Relaxed structures from a DFT study of C on Si's site in MoSi2 (P6222)

They can include metastable forms and reference structures, such as a clean host or a free molecule. Learned potentials proposed many of the starting structures, and made any amorphous part.

A periodic cell (CMo24Si47, charge -2), relaxed in r2SCAN:
72
Lattice="0 -7.9397 -6.5772 0 -7.9397 6.5772 -9.1679 0 -6.5772" pbc="T T T"
Si -8.037 -8.563 -10.962
Mo -8.036 -9.946 -8.754
Si -5.715 -8.596 -8.738
Si -8.061 -7.302 -8.748
Mo -5.737 -5.958 -8.736
Si -8.004 -4.623 -8.746
C -8.734 -13.703 -7.478
Si -7.05 -13.404 -6.598
Si -6.881 -10.667 -6.553
Si -9.167 -6.638 -6.559
Si -4.592 -6.642 -6.55
Si -6.891 -5.28 -6.552
Si -6.87 -2.677 -6.567
Mo -4.565 -11.904 -6.532
Si -4.593 -9.241 -6.546
Mo -2.362 -7.96 -6.546
Mo -6.895 -7.947 -6.55
Mo -4.588 -3.978 -6.546
Si -1.051 -7.252 -4.529
Si -5.725 -15.229 -4.351
Si -5.782 -12.577 -4.389
Si -8.029 -11.264 -4.356
Si -3.433 -11.262 -4.361
Mo -5.75 -9.924 -4.365
Mo -1.147 -9.946 -4.383
Si -3.447 -8.586 -4.352
Si -5.729 -7.3 -4.355
Mo -8.028 -5.966 -4.36
Mo -3.467 -5.954 -4.356
Si -1.163 -4.658 -4.359
Si -5.747 -4.624 -4.355
Si -8.016 -3.287 -4.414
Si -3.423 -3.329 -4.356
Mo -8.015 -13.888 -4.3
Si -8.052 -8.572 -4.322
Mo -5.727 -2.012 -4.339
Si -7.945 -4.581 -2.273
Si -3.493 -15.232 -2.167
Si -3.433 -12.56 -2.157
Si -5.77 -11.27 -2.179
Si -1.194 -11.205 -2.186
Mo -8.049 -9.945 -2.173
Mo -3.44 -9.931 -2.174
Si -5.711 -8.607 -2.172
Si -1.132 -8.563 -2.224
Si -3.459 -7.292 -2.169
Mo -5.703 -5.97 -2.158
Mo -1.157 -5.967 -2.177
Si -3.416 -4.626 -2.158
Si -1.175 -3.321 -2.165
Mo -3.447 -1.992 -2.17
Mo -1.181 -13.837 -2.14
Si -5.736 -3.323 -2.147
Si -8.051 -7.214 -2.008
Mo -0.073 -11.89 0.029
Si -2.303 -10.612 0.034
Si -4.595 -9.258 0.028
Si -0.018 -9.231 0.023
Mo -6.781 -8.019 0.025
Mo -2.293 -7.942 0.026
Si -4.572 -6.645 0.035
Si -2.297 -5.277 0.02
Mo -0.002 -3.989 0.027
Si -2.288 -2.676 0.017
Si -0.011 -1.159 0.029
Si -2.296 -13.276 0.068
Mo -1.164 -9.912 2.233
Si -3.462 -8.595 2.218
Si -1.143 -7.285 2.219
Mo -3.453 -5.965 2.203
Si -1.168 -4.616 2.217
Si -1.121 -8.564 4.448

A periodic cell (CMo24Si47, charge -4), relaxed in r2SCAN:
72
Lattice="0 -7.9397 -6.5772 0 -7.9397 6.5772 -9.1679 0 -6.5772" pbc="T T T"
Si -8.049 -8.556 -10.957
Mo -8.03 -9.954 -8.778
Si -5.706 -8.606 -8.737
Si -8.067 -7.322 -8.73
Mo -5.729 -5.965 -8.728
Si -8 -4.621 -8.733
C -8.585 -13.379 -7.69
Si -7.112 -13.478 -6.577
Mo -6.894 -7.974 -6.556
Si -4.59 -6.664 -6.556
Si -6.889 -5.289 -6.554
Si -6.861 -2.69 -6.581
Mo -4.598 -11.905 -6.537
Si -6.9 -10.651 -6.548
Si -4.593 -9.257 -6.542
Mo -2.37 -7.98 -6.522
Mo -4.593 -3.978 -6.543
Si -1.047 -7.239 -4.534
Si -8.029 -3.254 -4.462
Si -5.791 -12.587 -4.389
Si -3.44 -11.273 -4.367
Mo -5.755 -9.933 -4.355
Mo -1.152 -9.945 -4.39
Si -5.73 -7.314 -4.36
Mo -8.017 -5.99 -4.4
Mo -3.459 -5.964 -4.364
Si -1.161 -4.652 -4.353
Si -5.728 -4.637 -4.357
Si -5.714 -15.238 -4.341
Mo -8.005 -13.899 -4.258
Si -8.034 -11.267 -4.343
Si -8.062 -8.567 -4.29
Si -3.457 -8.595 -4.346
Si -3.423 -3.329 -4.348
Mo -5.724 -2.022 -4.344
Si -7.813 -4.533 -2.441
Si -3.446 -15.21 -2.157
Mo -1.24 -13.835 -2.18
Si -3.444 -12.57 -2.15
Si -5.761 -11.282 -2.182
Si -1.193 -11.215 -2.186
Mo -8.044 -9.973 -2.165
Mo -3.447 -9.935 -2.184
Si -5.723 -8.611 -2.17
Si -1.133 -8.575 -2.215
Si -3.456 -7.301 -2.17
Mo -5.649 -5.993 -2.175
Mo -1.168 -5.982 -2.165
Si -3.42 -4.636 -2.159
Si -1.18 -3.329 -2.155
Mo -3.454 -2.003 -2.163
Si -5.722 -3.318 -2.134
Si -8.098 -7.131 -1.884
Si -2.313 -10.589 0.044
Si -4.592 -9.266 0.029
Si -0.037 -9.283 0.048
Mo -6.787 -8.044 0.047
Mo -2.297 -7.961 0.032
Si -4.585 -6.666 0.023
Si -0.008 -6.661 0.018
Si -2.303 -5.276 0.024
Mo -0.009 -4.009 0.026
Si -2.3 -2.683 0.016
Si -0.001 -1.149 0.02
Si -2.293 -13.277 0.073
Mo -0.128 -11.83 0.086
Si -3.459 -8.594 2.238
Si -1.147 -7.302 2.224
Mo -3.466 -5.964 2.181
Si -1.171 -4.618 2.23
Mo -1.184 -9.892 2.291
Si -1.101 -8.533 4.471

A periodic cell (CMo24Si47, charge -3, atomic moments summing to 0.8 μB), relaxed in r2SCAN:
72
Lattice="0 -7.9397 -6.5772 0 -7.9397 6.5772 -9.1679 0 -6.5772" pbc="T T T"
C -8.705 -7.546 -12.145
Si -7.922 -8.646 -10.865
Mo -8.012 -9.933 -8.798
Si -5.71 -8.596 -8.775
Si -8.044 -7.271 -8.789
Mo -5.74 -5.932 -8.778
Si -8.005 -4.609 -8.795
Si -6.958 -13.219 -6.663
Mo -9.165 -11.824 -6.591
Si -6.874 -10.611 -6.588
Si -4.619 -9.255 -6.601
Mo -2.46 -8.004 -6.602
Mo -6.904 -7.942 -6.596
Si -4.602 -6.631 -6.612
Si -6.902 -5.273 -6.593
Si -6.892 -2.668 -6.588
Si -1.154 -7.349 -4.561
Si -5.684 -15.205 -4.376
Mo -7.903 -13.867 -4.417
Si -5.753 -12.547 -4.426
Si -3.431 -11.277 -4.403
Si -8.012 -11.242 -4.385
Mo -1.204 -10.013 -4.423
Mo -5.765 -9.909 -4.388
Si -3.495 -8.612 -4.406
Si -5.731 -7.284 -4.411
Mo -8.027 -5.965 -4.403
Mo -3.447 -5.962 -4.438
Si -5.76 -4.62 -4.412
Si -1.132 -4.634 -4.44
Si -8.05 -3.331 -4.419
Si -3.397 -3.339 -4.421
Mo -5.757 -1.973 -4.411
Si -8.047 -8.57 -4.346
Mo -1.179 -13.891 -2.271
Si -1.126 -8.599 -2.275
Mo -1.147 -6 -2.295
Si -3.478 -15.218 -2.231
Si -3.412 -12.569 -2.182
Si -1.179 -11.272 -2.21
Si -5.771 -11.244 -2.205
Mo -3.454 -9.922 -2.219
Si -5.728 -8.562 -2.208
Si -3.459 -7.295 -2.237
Mo -5.706 -5.931 -2.238
Si -8.05 -4.64 -2.205
Si -3.427 -4.634 -2.232
Si -5.768 -3.325 -2.216
Si -1.178 -3.325 -2.208
Mo -3.467 -2.012 -2.247
Mo -8.058 -9.906 -2.138
Si -8.119 -7.224 -2.098
Si -2.169 -13.298 -0.019
Mo -4.592 -11.9 -0.007
Si -2.286 -10.62 -0.026
Si -0.018 -9.259 -0.02
Si -4.605 -9.224 -0.034
Mo -6.79 -7.871 -0.037
Mo -2.28 -7.946 -0.023
Si -4.573 -6.631 -0.041
Si -0.012 -6.635 -0.027
Si -2.298 -5.294 -0.04
Mo -4.594 -3.969 -0.022
Mo -0.023 -4.031 -0.029
Si -2.322 -2.696 -0.039
Si -0.13 -1.133 0.024
Mo -3.46 -5.957 2.15
Mo -1.155 -9.918 2.203
Si -3.456 -8.597 2.164
Si -1.127 -7.311 2.175
Si -1.188 -4.645 2.174
Si -1.138 -8.551 4.412

A periodic cell (CMo54Si107), relaxed in r2SCAN:
162
Lattice="0 0 13.1544 13.7519 0 0 6.876 11.9095 0" pbc="T T T"
Mo 2.246 0.116 0.02
Si 11.525 2.564 0.009
Si 6.886 2.669 0.001
Mo 13.821 3.826 0.014
Mo 4.605 3.977 0.004
Mo 9.182 3.959 0.002
Si 11.47 5.221 0.001
Si 6.892 5.272 0
Si 16.049 5.27 0.001
Si 4.589 6.646 0.003
Si 9.173 6.639 0.002
Si 13.758 6.661 -0.001
Mo 6.874 7.945 0.004
Mo 11.459 7.94 0.009
Si 9.152 9.236 0.006
Si 13.751 9.245 -0.001
Si 18.335 9.247 0.003
Si 11.461 10.622 0.001
Si 16.05 10.612 0.008
Si 6.846 10.698 0.015
Mo 18.267 11.871 0.015
C 14.48 1.716 0.191
Si 12.648 0.653 2.09
Si 8.04 0.646 2.188
Si 3.479 0.65 2.203
Mo 5.733 1.988 2.2
Mo 10.299 1.979 2.209
Mo 14.883 1.964 2.2
Si 3.423 3.322 2.201
Si 8.011 3.314 2.196
Si 12.554 3.303 2.211
Si 5.758 4.623 2.199
Si 10.337 4.611 2.19
Si 14.93 4.616 2.204
Mo 3.439 5.949 2.196
Mo 12.627 5.926 2.161
Mo 8.025 5.953 2.195
Si 5.709 7.292 2.198
Si 10.288 7.289 2.185
Si 14.883 7.287 2.195
Si 8.034 8.593 2.194
Si 12.63 8.586 2.185
Si 17.209 8.588 2.19
Mo 5.73 9.907 2.208
Mo 10.297 9.941 2.172
Mo 14.888 9.919 2.199
Si 7.981 11.25 2.211
Si 12.587 11.257 2.193
Si 17.165 11.257 2.208
Si 1.118 0.644 4.401
Si 5.708 0.644 4.386
Si 10.289 0.646 4.386
Mo 3.422 1.983 4.376
Mo 8.016 1.983 4.392
Mo 12.613 1.987 4.385
Si 5.752 3.322 4.389
Si 10.334 3.321 4.386
Si 14.908 3.331 4.399
Si 3.417 4.622 4.39
Si 8 4.618 4.385
Si 12.587 4.622 4.388
Mo 5.729 5.956 4.388
Mo 10.322 5.959 4.374
Mo 14.894 5.956 4.384
Si 8.04 7.291 4.387
Si 12.62 7.283 4.378
Si 17.208 7.291 4.388
Si 5.705 8.591 4.394
Si 10.291 8.591 4.381
Si 14.875 8.588 4.388
Mo 8.02 9.919 4.388
Mo 12.594 9.918 4.378
Mo 17.183 9.92 4.387
Si 10.325 11.252 4.389
Si 14.915 11.258 4.386
Si 19.494 11.277 4.358
Si 4.582 1.299 6.576
Si 9.166 1.297 6.577
Si 13.746 1.297 6.585
Si 2.291 2.67 6.582
Si 6.876 2.673 6.578
Si 11.46 2.671 6.577
Mo 4.584 3.974 6.573
Mo 9.168 3.979 6.57
Mo 13.747 3.974 6.578
Si 6.88 5.275 6.581
Si 11.456 5.274 6.583
Si 16.043 5.274 6.579
Si 4.584 6.644 6.584
Si 9.169 6.64 6.58
Si 13.748 6.639 6.582
Mo 6.876 7.942 6.582
Mo 11.458 7.939 6.575
Mo 16.041 7.938 6.579
Si 9.166 9.241 6.584
Si 13.748 9.239 6.579
Si 18.337 9.247 6.587
Si 6.871 10.611 6.581
Si 11.457 10.605 6.579
Si 16.04 10.608 6.581
Mo 9.168 11.905 6.574
Mo 13.745 11.903 6.572
Mo 18.334 11.906 6.576
Si 12.625 0.645 8.776
Si 3.456 0.651 8.766
Si 8.039 0.651 8.767
Mo 1.155 1.985 8.753
Mo 5.734 1.987 8.761
Mo 10.302 1.99 8.759
Si 3.421 3.325 8.763
Si 8.005 3.322 8.769
Si 12.572 3.317 8.775
Si 5.753 4.624 8.771
Si 10.332 4.619 8.779
Si 14.915 4.625 8.765
Mo 8.026 5.96 8.778
Mo 12.604 5.958 8.777
Mo 17.188 5.958 8.776
Si 5.714 7.298 8.781
Si 10.294 7.29 8.777
Si 14.875 7.288 8.775
Si 8.042 8.603 8.784
Si 12.623 8.59 8.774
Si 17.209 8.592 8.773
Mo 5.738 9.932 8.793
Mo 10.313 9.925 8.775
Mo 14.89 9.925 8.772
Si 8.009 11.272 8.792
Si 12.584 11.258 8.769
Si 17.168 11.263 8.777
Mo 3.456 1.994 10.946
Mo 12.598 1.993 10.924
Si 14.906 3.315 10.916
Si 1.076 0.686 10.999
Si 5.715 0.653 10.953
Si 10.297 0.653 10.958
Mo 8.014 1.986 10.961
Si 5.757 3.322 10.956
Si 10.346 3.308 10.976
Si 3.427 4.625 10.959
Si 8.012 4.617 10.965
Si 12.594 4.604 10.976
Mo 14.889 5.942 10.985
Mo 5.733 5.957 10.968
Mo 10.321 5.953 10.977
Si 8.044 7.297 10.97
Si 12.618 7.286 10.967
Si 17.217 7.295 10.965
Si 5.708 8.604 10.976
Si 10.293 8.598 10.972
Si 14.876 8.594 10.963
Mo 8.037 9.944 10.994
Mo 12.598 9.929 10.968
Mo 17.176 9.915 10.955
Si 10.318 11.274 10.969
Si 14.92 11.262 10.966
Si 19.505 11.305 11.008
Si 4.601 1.314 13.149
Si 2.393 2.722 13.11
Mo 6.864 0.001 13.152
Si 9.172 1.3 13.151
Mo 16.041 7.938 13.151

A periodic cell (CMo54Si107, charge -2), relaxed in r2SCAN:
162
Lattice="0 0 13.1544 13.7519 0 0 6.876 11.9095 0" pbc="T T T"
Mo 6.881 0.001 0.003
Mo 9.176 3.968 0
Si 6.878 5.27 -0.001
Si 4.579 6.625 -0.001
Si 9.17 6.631 0.005
Mo 6.872 7.896 0
Mo 11.458 7.942 0.003
Si 9.153 9.235 0.02
Si 13.746 9.239 -0.001
Si 18.331 9.219 0.004
Si 6.832 10.619 0.022
Si 11.432 10.623 0.004
Mo 18.362 11.907 0.005
C 13.924 0.514 0.893
Mo 1.193 2.012 2.14
Si 8.05 0.649 2.186
Si 12.566 0.592 2.222
Si 3.448 0.654 2.209
Mo 5.728 1.985 2.19
Mo 10.338 1.973 2.185
Si 3.406 3.316 2.162
Si 8.008 3.318 2.186
Si 12.621 3.321 2.16
Si 5.747 4.612 2.189
Si 10.35 4.612 2.185
Si 14.928 4.626 2.186
Mo 8.025 5.945 2.204
Mo 3.439 5.953 2.199
Mo 12.593 5.967 2.215
Si 5.708 7.26 2.197
Si 10.292 7.285 2.197
Si 14.87 7.289 2.185
Si 8.02 8.574 2.199
Si 12.62 8.587 2.192
Si 17.202 8.571 2.195
Mo 5.691 9.841 2.203
Mo 10.292 9.926 2.208
Mo 14.898 9.923 2.189
Si 7.978 11.24 2.209
Si 17.171 11.234 2.191
Si 12.581 11.259 2.185
Si 5.706 0.649 4.381
Si 10.297 0.641 4.379
Si 1.133 0.651 4.354
Mo 3.436 1.988 4.39
Mo 8.027 1.982 4.378
Mo 12.606 1.961 4.363
Si 5.749 3.315 4.383
Si 10.336 3.316 4.379
Si 14.913 3.309 4.369
Si 3.417 4.612 4.376
Si 8.002 4.615 4.386
Si 12.583 4.607 4.373
Mo 5.73 5.942 4.396
Mo 10.312 5.951 4.392
Mo 14.895 5.957 4.386
Si 8.043 7.283 4.392
Si 12.624 7.291 4.389
Si 17.206 7.282 4.389
Si 5.71 8.569 4.397
Si 10.289 8.588 4.39
Si 14.876 8.588 4.382
Mo 8.029 9.92 4.399
Mo 12.603 9.927 4.382
Mo 17.183 9.92 4.396
Si 19.511 11.237 4.383
Si 10.329 11.259 4.394
Si 14.916 11.257 4.38
Mo 6.874 -0.001 6.572
Mo 11.461 -0.001 6.577
Si 4.583 1.301 6.58
Si 9.167 1.3 6.573
Si 13.754 1.294 6.57
Si 2.288 2.669 6.574
Si 6.877 2.668 6.575
Si 11.461 2.667 6.574
Mo 4.585 3.967 6.576
Mo 9.167 3.97 6.57
Mo 13.75 3.964 6.566
Si 6.878 5.266 6.582
Si 11.461 5.267 6.575
Si 16.044 5.267 6.573
Si 4.585 6.641 6.58
Si 9.169 6.64 6.583
Si 13.752 6.641 6.575
Mo 6.875 7.942 6.585
Mo 11.458 7.947 6.58
Mo 16.043 7.945 6.577
Si 9.168 9.243 6.587
Si 13.75 9.244 6.577
Si 18.341 9.245 6.583
Si 6.885 10.614 6.598
Si 11.458 10.61 6.584
Si 16.043 10.612 6.579
Mo 9.166 11.907 6.579
Si 12.633 0.65 8.766
Si 3.454 0.659 8.774
Si 8.042 0.658 8.768
Mo 1.153 1.987 8.761
Mo 5.738 1.987 8.767
Mo 10.297 1.995 8.753
Si 3.415 3.325 8.766
Si 8.005 3.322 8.77
Si 12.573 3.327 8.763
Si 5.748 4.623 8.769
Si 10.33 4.625 8.773
Si 14.919 4.616 8.769
Mo 3.441 5.961 8.756
Mo 8.022 5.96 8.771
Mo 12.601 5.965 8.761
Si 5.708 7.296 8.776
Si 10.29 7.3 8.775
Si 14.876 7.299 8.762
Si 8.034 8.607 8.784
Si 12.623 8.598 8.776
Si 17.211 8.598 8.773
Mo 10.308 9.934 8.783
Mo 14.897 9.934 8.771
Mo 19.484 9.932 8.786
Si 8.009 11.288 8.82
Si 12.586 11.268 8.776
Si 17.171 11.268 8.773
Mo 12.579 2.012 10.895
Mo 14.909 5.976 10.928
Si 5.707 0.658 10.971
Si 10.312 0.664 10.953
Mo 3.453 2.008 10.952
Mo 8.029 1.988 10.966
Si 5.747 3.325 10.961
Si 10.349 3.322 10.977
Si 14.875 3.311 10.968
Si 3.408 4.624 10.954
Si 8.006 4.622 10.964
Si 12.582 4.63 10.953
Mo 5.726 5.955 10.955
Mo 10.307 5.968 10.96
Si 8.04 7.296 10.965
Si 12.625 7.296 10.966
Si 17.207 7.289 10.957
Si 5.709 8.598 10.974
Si 10.288 8.603 10.974
Si 14.877 8.594 10.959
Mo 8.017 9.933 11.006
Mo 12.603 9.934 10.966
Mo 17.189 9.932 10.969
Si 10.315 11.289 10.971
Si 14.919 11.266 10.965
Si 19.518 11.309 10.982
Si 1.067 0.725 11.052
Si 9.187 1.307 13.149
Si 11.586 2.633 13.147
Si 2.212 2.667 13.096
Mo 13.764 4.062 13.145
Si 11.466 5.268 13.149
Si 16.045 5.28 13.145
Si 13.752 6.615 13.148
Mo 16.04 7.937 13.149
Mo 2.294 0.027 13.151
Si 4.567 1.31 13.152
Si 6.879 2.668 13.152
Mo 4.585 3.974 13.151
Si 16.054 10.618 13.152

A periodic cell (CMo54Si107, charge -4), relaxed in r2SCAN:
162
Lattice="0 0 13.1544 13.7519 0 0 6.876 11.9095 0" pbc="T T T"
Si 11.587 2.568 0
Mo 4.591 3.981 0
Mo 13.763 4.044 -0.001
Si 9.162 6.641 0.007
Mo 6.864 7.893 0.003
Mo 11.449 7.945 0.013
Si 18.294 9.232 0
Si 9.135 9.259 0.025
Si 6.737 10.782 0.056
C 0.516 0.328 1.064
Si 12.625 0.591 1.974
Si 12.614 3.29 2.148
Si 8.037 0.648 2.178
Si 3.499 0.67 2.228
Mo 1.274 2.006 2.197
Mo 5.742 1.99 2.191
Mo 10.284 1.989 2.183
Si 3.431 3.322 2.169
Si 8.017 3.313 2.187
Si 5.756 4.617 2.189
Si 10.343 4.609 2.181
Si 14.935 4.606 2.191
Mo 8.026 5.945 2.211
Mo 3.436 5.954 2.199
Mo 12.591 5.954 2.212
Si 5.704 7.263 2.196
Si 10.283 7.285 2.2
Si 14.868 7.278 2.188
Si 8.001 8.588 2.191
Si 12.63 8.572 2.198
Si 17.203 8.572 2.191
Mo 19.417 9.816 2.192
Mo 10.303 9.926 2.229
Mo 14.876 9.91 2.201
Si 17.135 11.231 2.183
Si 12.589 11.254 2.189
Si 8.152 11.191 2.343
Mo 12.613 1.944 4.323
Si 19.51 11.267 4.297
Si 10.301 0.639 4.355
Si 1.145 0.673 4.391
Si 5.722 0.654 4.388
Mo 3.471 2.002 4.413
Mo 8.019 1.979 4.39
Si 5.754 3.321 4.389
Si 10.339 3.308 4.37
Si 14.93 3.321 4.374
Si 3.428 4.62 4.38
Si 8.002 4.613 4.386
Si 12.584 4.593 4.364
Mo 5.734 5.944 4.395
Mo 10.315 5.949 4.395
Mo 14.896 5.955 4.392
Si 8.045 7.285 4.392
Si 12.622 7.28 4.39
Si 17.208 7.285 4.386
Si 5.712 8.576 4.392
Si 10.294 8.579 4.401
Si 14.875 8.582 4.386
Mo 8.039 9.909 4.42
Mo 12.606 9.92 4.391
Mo 17.177 9.919 4.393
Si 10.358 11.265 4.417
Si 14.917 11.256 4.381
Mo 11.463 0.001 6.564
Si 4.588 1.294 6.585
Si 9.172 1.294 6.564
Si 13.743 1.296 6.573
Si 2.291 2.671 6.581
Si 6.879 2.672 6.575
Si 11.467 2.655 6.557
Mo 4.588 3.978 6.584
Mo 9.17 3.971 6.567
Mo 13.748 3.958 6.563
Si 6.88 5.271 6.582
Si 11.461 5.26 6.574
Si 16.045 5.268 6.574
Si 4.586 6.643 6.58
Si 9.169 6.64 6.586
Si 13.751 6.639 6.577
Mo 6.873 7.944 6.587
Mo 11.456 7.942 6.587
Mo 16.042 7.941 6.578
Si 9.169 9.24 6.602
Si 13.75 9.238 6.577
Si 18.34 9.248 6.576
Si 6.871 10.626 6.582
Si 11.462 10.605 6.593
Si 16.044 10.613 6.573
Mo 9.166 11.907 6.581
Mo 13.75 11.905 6.575
Mo 10.296 1.994 8.746
Si 12.63 0.645 8.775
Si 3.452 0.662 8.776
Si 8.038 0.66 8.759
Mo 1.152 1.985 8.758
Mo 5.737 1.988 8.752
Si 3.411 3.33 8.765
Si 8.002 3.329 8.764
Si 12.569 3.322 8.763
Si 5.749 4.628 8.767
Si 10.328 4.624 8.775
Si 14.917 4.613 8.77
Mo 8.02 5.965 8.773
Mo 12.598 5.959 8.759
Mo 17.186 5.962 8.754
Si 5.702 7.304 8.78
Si 10.285 7.302 8.782
Si 14.873 7.295 8.764
Si 8.022 8.618 8.796
Si 12.623 8.593 8.776
Si 17.21 8.595 8.765
Mo 10.301 9.936 8.787
Mo 14.886 9.932 8.755
Mo 19.478 9.938 8.78
Si 7.996 11.29 8.834
Si 12.586 11.267 8.776
Si 17.166 11.27 8.767
Si 10.274 0.673 10.939
Mo 3.473 2.022 10.936
Mo 8.002 2 10.946
Mo 12.59 2.018 10.892
Mo 5.718 5.957 10.945
Mo 14.899 5.968 10.932
Mo 17.159 9.907 10.929
Si 5.709 0.664 10.962
Si 5.741 3.329 10.953
Si 10.351 3.316 10.982
Si 14.873 3.305 10.967
Si 3.408 4.627 10.954
Si 8 4.625 10.96
Si 12.584 4.624 10.957
Mo 10.306 5.971 10.963
Si 8.028 7.303 10.972
Si 12.615 7.292 10.971
Si 17.199 7.293 10.954
Si 5.698 8.612 10.987
Si 10.273 8.611 10.986
Si 14.869 8.592 10.953
Mo 7.988 9.937 11.024
Mo 12.602 9.924 10.956
Si 10.322 11.292 10.964
Si 14.905 11.263 10.955
Si 19.493 11.316 11.019
Si 1.065 0.729 11.091
Mo 2.399 0.071 13.123
Si 4.593 1.326 13.146
Si 9.145 1.321 13.134
Si 2.224 2.664 13.09
Si 6.877 2.68 13.147
Mo 9.165 3.975 13.142
Si 6.876 5.286 13.15
Si 16.041 5.272 13.148
Mo 16.021 7.927 13.148
Si 11.44 10.635 13.15
Si 16.011 10.601 13.143
Mo 18.145 11.855 13.139
Si 11.46 5.247 13.152
Si 4.574 6.632 13.152
Si 13.744 6.605 13.153
Si 13.735 9.235 13.151
Mo 13.74 11.908 13.15

A periodic cell (CMo24Si47), relaxed in r2SCAN:
72
Lattice="0 -7.9397 -6.5772 0 -7.9397 6.5772 -9.1679 0 -6.5772" pbc="T T T"
Si -8.059 -8.568 -10.982
Mo -8.062 -9.92 -8.754
Si -5.728 -8.574 -8.756
Si -8.068 -7.257 -8.783
Mo -5.773 -5.944 -8.792
Si -8.038 -4.625 -8.792
Si -6.937 -13.258 -6.602
Mo -4.606 -11.909 -6.559
Si -6.894 -10.621 -6.578
Si -4.612 -9.208 -6.567
Mo -6.893 -7.92 -6.572
Mo -2.276 -7.839 -6.562
Si -4.606 -6.605 -6.569
Si -6.909 -5.255 -6.578
Mo -4.61 -3.956 -6.567
Si -6.885 -2.655 -6.578
Si -9.166 -1.219 -6.585
Mo -8.097 -13.901 -4.48
Si -5.728 -15.225 -4.392
Si -5.788 -12.556 -4.396
Si -8.029 -11.251 -4.399
Si -3.442 -11.245 -4.381
Mo -5.751 -9.918 -4.394
Mo -1.164 -9.899 -4.395
Si -3.464 -8.568 -4.379
Si -5.741 -7.276 -4.376
Si -1.128 -7.252 -4.421
Mo -8.042 -5.943 -4.383
Mo -3.472 -5.932 -4.37
Si -5.77 -4.611 -4.372
Si -8.021 -3.297 -4.386
Si -3.461 -3.292 -4.366
Si -8.054 -8.556 -4.346
Si -1.211 -4.576 -4.339
Mo -5.744 -1.982 -4.347
Si -3.487 -15.217 -2.174
Si -3.422 -12.54 -2.176
Si -5.779 -11.253 -2.197
Si -1.187 -11.236 -2.184
Mo -8.046 -9.938 -2.21
Mo -3.449 -9.918 -2.19
Si -5.727 -8.585 -2.201
Si -1.152 -8.567 -2.198
Si -3.484 -7.279 -2.179
Mo -5.748 -5.951 -2.189
Mo -1.165 -5.936 -2.193
Si -8.012 -4.622 -2.199
Si -3.435 -4.609 -2.173
Si -5.78 -3.318 -2.176
Si -1.183 -3.289 -2.169
Mo -3.441 -1.955 -2.156
Mo -1.112 -13.899 -2.125
Si -8.085 -7.263 -2.063
Si -2.337 -13.189 0.028
Mo -0.061 -11.965 0.026
Si -2.305 -10.598 0.012
Si -4.616 -9.227 0
Si -0.034 -9.201 0.012
Mo -6.828 -7.982 0.002
Mo -2.306 -7.917 0.015
Si -4.589 -6.624 0.014
Si -0.011 -6.621 0.003
Si -2.311 -5.258 0.011
Mo -0.015 -3.95 0.014
Si -2.292 -2.659 0.017
C -0.457 -14.235 0.085
Mo -1.17 -9.905 2.194
Si -3.465 -8.577 2.203
Si -1.141 -7.254 2.215
Mo -3.431 -5.939 2.23
Si -1.164 -4.609 2.213
Si -1.127 -8.577 4.39

A periodic cell (CMo24Si47), relaxed in r2SCAN:
72
Lattice="0 -7.9397 -6.5772 0 -7.9397 6.5772 -9.1679 0 -6.5772" pbc="T T T"
Si -8.038 -8.588 -11.005
Mo -8.052 -9.926 -8.784
Si -5.705 -8.569 -8.796
Si -8.053 -7.262 -8.812
Mo -5.752 -5.944 -8.817
Si -8.017 -4.618 -8.815
Si -6.914 -13.255 -6.645
Si -6.873 -10.617 -6.61
Si -4.59 -9.208 -6.602
Mo -6.871 -7.927 -6.608
Mo -2.226 -7.821 -6.587
Si -9.161 -6.622 -6.607
Si -4.575 -6.606 -6.606
Si -6.887 -5.253 -6.609
Si -6.867 -2.657 -6.607
Si -9.15 -1.21 -6.615
Mo -8.09 -13.904 -4.523
Si -5.716 -15.215 -4.435
Si -5.767 -12.553 -4.432
Si -8.011 -11.246 -4.423
Si -3.432 -11.237 -4.417
Mo -5.737 -9.914 -4.422
Mo -1.15 -9.889 -4.431
Si -8.036 -8.552 -4.371
Si -3.453 -8.567 -4.421
Si -5.725 -7.271 -4.414
Si -1.141 -7.267 -4.4
Mo -8.02 -5.943 -4.421
Mo -3.453 -5.933 -4.404
Si -5.755 -4.608 -4.408
Si -1.213 -4.574 -4.376
Si -8.008 -3.308 -4.413
Si -3.444 -3.289 -4.409
Mo -5.732 -1.976 -4.387
Mo -1.152 -13.867 -2.254
Si -3.448 -15.199 -2.226
Si -3.415 -12.539 -2.223
Si -1.169 -11.251 -2.222
Si -5.761 -11.247 -2.229
Mo -8.031 -9.929 -2.227
Mo -3.437 -9.911 -2.22
Si -5.719 -8.574 -2.232
Si -1.132 -8.586 -2.208
Si -3.473 -7.277 -2.218
Mo -5.73 -5.945 -2.226
Mo -1.147 -5.935 -2.232
Si -8.028 -4.637 -2.216
Si -3.423 -4.6 -2.214
Si -5.771 -3.319 -2.214
Si -1.164 -3.281 -2.204
Mo -3.424 -1.947 -2.197
Si -8.101 -7.242 -2.101
Si -2.28 -13.208 -0.041
Mo -0.02 -11.992 0.017
Mo -4.585 -11.894 -0.025
Si -2.28 -10.609 -0.026
Si -4.599 -9.223 -0.034
Si -0.007 -9.212 -0.01
Mo -6.819 -7.969 -0.033
Mo -2.291 -7.919 -0.026
Si -4.577 -6.621 -0.031
Si -2.301 -5.249 -0.03
Mo -4.59 -3.954 -0.027
Mo -0.001 -3.947 -0.02
Si -2.272 -2.648 -0.021
C -0.347 -14.336 0.428
Mo -1.155 -9.904 2.16
Si -3.454 -8.57 2.164
Si -1.128 -7.266 2.165
Mo -3.45 -5.928 2.157
Si -1.176 -4.608 2.165
Si -1.118 -8.547 4.355
